Relaxed structures: FeCoB2

The amount of Ni in strained FeCoB2 was varied, by putting it in place of one Co atom in cells of 24 and 16 atoms. In each cell the atoms and the lattice normal to the strained plane relaxed.

FeCoB2 (Amm2), under +2% of biaxial strain in the (100) plane (on the ordered crystal's own axes), spin-polarized, relaxed in PBEsol (GPAW):
{"group": "Amm2", "cell": {"a": 2.937, "b": 2.887, "c": 7.401}, "sites": [["B", "2a", 0, 0, 0.4261], ["B", "2b", 0.5, 0, 0.572], ["Co", "2b", 0.5, 0, 0.8621], ["Fe", "2a", 0, 0, 0.1399]]}

Ni substituting for Co in FeCoB2 (Amm2), under +2% of biaxial strain in the (100) plane (on the ordered crystal's own axes), 16.7% Ni, spin-polarized, relaxed in PBEsol (GPAW):
{"group": "Imm2", "cell": {"a": 5.881, "b": 8.662, "c": 7.401}, "sites": [["B", "2a", 0, 0, 0.8235], ["B", "2b", 0, 0.5, 0.317], ["B", "4c", 0.2497, 0, 0.6759], ["B", "4d", 0, 0.1653, 0.3228], ["B", "4d", 0, 0.3309, 0.8239], ["B", "8e", 0.2489, 0.1679, 0.1767], ["Co", "2a", 0, 0, 0.113], ["Co", "4d", 0, 0.1664, 0.613], ["Co", "4d", 0, 0.3319, 0.1116], ["Fe", "4c", 0.2453, 0.5, 0.8891], ["Fe", "8e", 0.2477, 0.3331, 0.3902], ["Ni", "2b", 0, 0.5, 0.6065]]}

Ni substituting for Co in FeCoB2 (Amm2), under +2% of biaxial strain in the (100) plane (on the ordered crystal's own axes), 25% Ni, spin-polarized, relaxed in PBEsol (GPAW):
16
Lattice="-2.9266 -2.6858 -2.9425 -3.9722 0.0064 2.9425 -2.0907 5.3829 0.0008" pbc="T T T"
B -3.916 -1.521 -1.471
Co -3.023 0.383 -1.463
B -4.996 1.157 -1.471
Co -4.063 3.06 -1.479
B -6.918 -1.123 0.006
Fe -4.936 -0.362 0.016
Fe -0.96 -0.379 -0.016
B -7.958 1.542 0.006
B -3.995 1.56 -0.005
Fe -5.983 2.315 -0.015
Fe -2.016 2.322 0.016
B -5.027 4.228 -0.005
Ni -2.981 0.391 1.471
B -5.015 1.166 1.476
Co -4.079 3.062 1.472
B -6.049 3.829 1.467
